TlGaPAs (Ima2)

This crystal was modelled from InAlPAs (Pmm2; itself made from In2PAs by substitution) by replacing In by Lu, then replacing Al by Ga, then replacing Lu by Tl, then rearranging the P and As atoms into a pattern of space group Ima2.

Structure relaxed by PBEsol in the program Quantum ESPRESSO. Relaxed separately: the machine-learned potential MACE-MPA-0.

Computing times, on virtual CPUs of a shared server
Method | k-points | One run
PBEsol (Quantum ESPRESSO) | 4×4×4 | 4.5 min on 8 CPUs
r2SCANh (VASP) | 2×2×2 | not given
MACE-MPA-0 | n/a | under 1 s on 1 CPU
One run is the wall time to compute the 16-atom cell from scratch, at fixed geometry with those k-points, plus any analysis of its bands, orbitals and charges, which differs between methods.

The formation energy's elemental references include orthorhombic P.

The crystal is orthorhombic, Ima2 (No. 46), with a = 8.203 Å, b = 8.212 Å, c = 11.773 Å. Its sites are Ga 8c (0.506, 0.244, 0.3709); P 4a (0, 0, 0.2589), 4b (3/4, 0.250, 0.4834); As 4a (0, 0, 0.7602), 4b (1/4, 0.250, 0.4816); Tl 4b (3/4, 0.003, 0.1229), 4b (1/4, 0.503, 0.1188). Ga has 2 As at 2.47 to 2.48 and 2 P at 2.40 Å.

Property | Method and value
Formation energy (eV/atom) | PBEsol gives −0.048, MACE-MPA-0 gives −0.084
Volume per atom (Å³) | PBEsol gives 24.78, MACE-MPA-0 gives 25.65
Bulk modulus (GPa) | MACE-MPA-0 gives 58

It has no band gap in PBEsol.

At 0 K, MACE-MPA-0 finds no imaginary vibration at the zone centre.